Relaxed structures: CuS

In CuS, one S atom in 18 (5-fold site) was replaced by P or Se. All runs used one cell of 36 atoms, in which the atoms and the lattice relaxed.

CuS (P63/mmc), relaxed in PBEsol (VASP):
{"group": "P6_3/mmc", "cell": {"a": 3.744, "c": 16.186}, "sites": [["Cu", "2d", "1/3", "2/3", 0.75], ["Cu", "4f", "1/3", "2/3", 0.1073], ["S", "2c", "1/3", "2/3", 0.25], ["S", "4e", 0, 0, 0.0648]]}

P substituting for S (5-fold site) in CuS (P63/mmc), 1 in 18, relaxed in PBEsol (VASP):
{"group": "P-62m", "cell": {"a": 6.479, "c": 16.206}, "sites": [["Cu", "1a", 0, 0, 0], ["Cu", "2c", "1/3", "2/3", 0], ["Cu", "2e", 0, 0, 0.362], ["Cu", "3g", 0, 0.666, 0.5], ["Cu", "4h", "1/3", "2/3", 0.3563], ["Cu", "6i", 0, 0.6672, 0.1426], ["P", "1b", 0, 0, 0.5], ["S", "2d", "1/3", "2/3", 0.5], ["S", "3f", 0, 0.6666, 0], ["S", "6i", 0, 0.3314, 0.3145], ["S", "6i", 0, 0.3339, 0.185]]}

Se substituting for S (5-fold site) in CuS (P63/mmc), 1 in 18, relaxed in PBEsol (VASP):
{"group": "P-62m", "cell": {"a": 6.512, "c": 16.229}, "sites": [["Cu", "1a", 0, 0, 0], ["Cu", "2c", "1/3", "2/3", 0], ["Cu", "2e", 0, 0, 0.3505], ["Cu", "3g", 0, 0.6527, 0.5], ["Cu", "4h", "1/3", "2/3", 0.3565], ["Cu", "6i", 0, 0.6677, 0.1422], ["S", "2d", "1/3", "2/3", 0.5], ["S", "3f", 0, 0.6667, 0], ["S", "6i", 0, 0.3342, 0.3136], ["S", "6i", 0, 0.3345, 0.1841], ["Se", "1b", 0, 0, 0.5]]}
